Computed properties of InLa2Zn3Al4 (P-4m2)

This crystal was built from MgLa2Zn3Al4 (P-4m2) by replacing Mg by In.

The geometry is from r2SCAN (our DFT code, 500 eV cutoff) under symmetry constraints. Values from the hybrid HSE06 (our DFT code) and PBEsol (our DFT code) follow a separate relaxation.

Computing times, on virtual CPUs of a shared AMD EPYC server
Method | k-points | One run
r2SCAN (our DFT code) | 7×7×3 | 42 s on 1 CPU
PBEsol (our DFT code) | 7×7×3 | 32 s on 1 CPU
MS-B86bl (VASP) | 7×7×3 | not given
r2SCAN+SOC (our DFT code) | 7×7×3 | 85 s on 1 CPU
HSE06 (our DFT code) | 7×7×3 | 83 s on 4 CPUs
One run is the wall time to compute the 10-atom cell from scratch, at fixed geometry with those k-points, plus any analysis of its bands, orbitals and charges, which differs between methods.

The resistivity is only the part that phonons cause in a perfect, ordered crystal, by the Boltzmann equation with harmonic phonons and no thermal expansion. In tests, half of 74 compounds measured 1.1 to 2 times r2SCAN's value, or 1.2 to 2.1 times PBEsol's, in part from their defects. A quarter measured more, carbides often several times as much, and a few about a third less than was computed. The mean over directions is the inverse of the mean conductivity, and is near a polycrystal's value. HSE06 tends to make a metal's bands too wide and its moments too large, so a GGA is often nearer to measurement.

Method | Formation energy (eV/atom) | Volume per atom (Å³) | Resistivity from phonons at 300 K (mean over directions), in μΩ cm | Bulk modulus (GPa)
r2SCAN | −0.473 | 20.75 | 18.2 | n/a
HSE06 | −0.475 | 20.95 | n/a | 72
PBEsol | −0.417 | 20.21 | 18.7 | 77

It has no band gap in r2SCAN, and the states at the Fermi level are mainly La d and Al p. It has none in HSE06 either. r2SCAN-L in the program VASP has no result, as it failed a test of convergence.

At 0 K, r2SCAN finds no imaginary vibration in a supercell of 180 atoms.

{"space_group": "P-4m2 (No. 115)", "abc_angstrom": [4.334, 4.334, 11.046], "angles": [90, 90, 90], "sites": [["In", "1a", 0, 0, 0], ["Al", "1c", 0.5, 0.5, 0.5], ["Al", "1d", 0, 0, 0.5], ["Al", "2g", 0.5, 0, 0.1459], ["Zn", "1b", 0.5, 0.5, 0], ["Zn", "2g", 0.5, 0, 0.3695], ["La", "2g", 0, 0.5, 0.2551]]}